Relaxed structures: Al2PSb

Films of Al2PSb with (11-20) faces were cut to different thicknesses. Each has the bulk's composition, and bare surfaces. Indices refer to the conventional cell of the ordered crystal (R3m). The in-plane lattice was held at the bulk's, and all atoms relaxed.

The (11-20) surface of Al2PSb (R3m), 4.1 Å film, relaxed in PBE (VASP):
8
Lattice="7.2125 0 0 -2.3781 6.7676 0 0 0 15.0708" pbc="T T F"
Sb 3.814 2.395 6.029
P -0.975 5.784 6.542
Al 3.341 0.09 7.311
Al 5.887 3.574 7.271
Al 7.076 0.19 7.8
Al 2.152 3.473 7.76
P 0.214 2.401 8.529
Sb 2.624 5.779 9.042

The (11-20) surface of Al2PSb (R3m), 6.2 Å film, relaxed in PBE (VASP):
12
Lattice="7.2125 0 0 -2.3781 6.7676 0 0 0 17.1415" pbc="T T F"
Sb 3.586 2.61 6.087
P -1.16 5.88 6.476
Al 3.31 0.083 6.847
Al 5.933 3.579 7.007
P 0.166 2.41 8.571
Al 2.505 3.109 8.571
Sb 2.635 5.787 8.571
Al -2.035 6.688 8.571
Al 5.933 3.579 10.135
Al 3.31 0.083 10.294
P -1.16 5.88 10.666
Sb 3.586 2.61 11.055

The (11-20) surface of Al2PSb (R3m), 8.3 Å film, relaxed in PBE (VASP):
16
Lattice="7.2125 0 0 -2.3781 6.7676 0 0 0 19.2123" pbc="T T F"
Sb 3.613 2.59 5.941
P -1.171 5.889 6.588
Al 3.276 0.16 6.974
Al 5.831 3.588 7.133
Al 2.408 3.194 8.288
P 0.13 2.454 8.588
Al -2.107 6.753 8.586
Sb 2.562 5.826 8.692
Sb 3.751 2.443 10.52
Al -0.918 3.369 10.626
P -1.059 5.838 10.625
Al 1.218 6.577 10.924
Al 7.021 0.204 12.079
Al 2.087 3.544 12.239
P 0.018 2.505 12.625
Sb 2.424 5.974 13.271
